Relaxed structures: NiCuAl2

Films of NiCuAl2 with (010) faces were cut to different thicknesses. Each has the bulk's composition, and bare surfaces. Indices refer to the conventional cell of the ordered crystal (Cm). The in-plane lattice was held at the bulk's, and all atoms relaxed.

The (010) surface of NiCuAl2 (Cm), 4.4 Å film, relaxed in PBE:
12
Lattice="8.5436 0.0001 0 -0.6476 4.1273 0 0 0 15.9165" pbc="T T F"
Al 8.122 2.228 6.441
Al 5.853 4.003 6.508
Cu 3.915 2.395 6.567
Ni 1.51 3.765 6.685
Cu 8.504 0.137 7.958
Al 4.181 0.298 7.958
Al 1.884 1.764 7.958
Ni 6.178 1.91 7.958
Ni 1.51 3.765 9.232
Cu 3.915 2.395 9.349
Al 5.853 4.003 9.409
Al 8.122 2.228 9.476

The (010) surface of NiCuAl2 (Cm), 5.8 Å film, relaxed in PBE:
16
Lattice="8.5436 0.0001 0 -0.6476 4.1273 0 0 0 17.3748" pbc="T T F"
Al 8.173 2.259 6.494
Al 5.817 3.95 6.545
Cu 3.917 2.32 6.567
Ni 1.482 3.845 6.713
Cu -0.025 0.204 7.915
Al 4.145 0.226 7.912
Al 1.901 1.853 7.941
Ni 6.173 1.854 7.861
Al 5.849 3.916 9.434
Cu 3.923 2.267 9.46
Al 8.093 2.289 9.463
Ni 1.577 3.918 9.513
Ni 6.078 1.781 10.662
Cu -0.031 0.256 10.808
Al 1.869 1.886 10.83
Al 4.225 0.196 10.881

The (010) surface of NiCuAl2 (Cm), 7.3 Å film, relaxed in PBE:
20
Lattice="8.5436 0.0001 0 -0.6476 4.1273 0 0 0 18.833" pbc="T T F"
Al -0.349 2.261 6.461
Al 5.787 3.955 6.518
Cu 3.923 2.316 6.561
Ni 1.469 3.838 6.751
Al 4.148 0.212 7.906
Cu 8.485 0.199 7.913
Al 1.914 1.844 7.946
Ni 6.185 1.862 7.852
Cu 4.031 2.265 9.417
Al 8.086 2.268 9.417
Ni 1.524 3.904 9.417
Al 5.82 3.99 9.417
Al 4.148 0.212 10.927
Cu 8.485 0.199 10.92
Al 1.914 1.844 10.887
Ni 6.185 1.862 10.981
Ni 1.469 3.838 12.082
Cu 3.923 2.316 12.272
Al 5.787 3.955 12.315
Al -0.349 2.261 12.372

The (010) surface of NiCuAl2 (Cm), 8.7 Å film, relaxed in PBE:
24
Lattice="8.5436 0.0001 0 -0.6476 4.1273 0 0 0 20.2913" pbc="T T F"
Al 8.14 2.245 6.446
Cu 3.947 2.328 6.535
Al 5.829 3.976 6.513
Ni 1.455 3.836 6.698
Al 4.148 0.214 7.865
Cu 8.507 0.186 7.939
Al 1.902 1.85 7.895
Ni 6.162 1.869 7.933
Cu 3.977 2.261 9.4
Al 8.094 2.252 9.418
Ni 1.542 3.91 9.4
Al 5.842 3.965 9.425
Cu 0.029 0.197 10.891
Al 4.146 0.188 10.873
Ni 6.138 1.846 10.891
Al 1.894 1.902 10.867
Cu 3.911 2.249 12.353
Al 8.096 2.278 12.426
Ni 1.566 3.933 12.359
Al 5.85 3.913 12.397
Ni 6.051 1.772 13.593
Al 4.192 0.181 13.846
Cu -0.001 0.264 13.756
Al 1.881 1.913 13.778
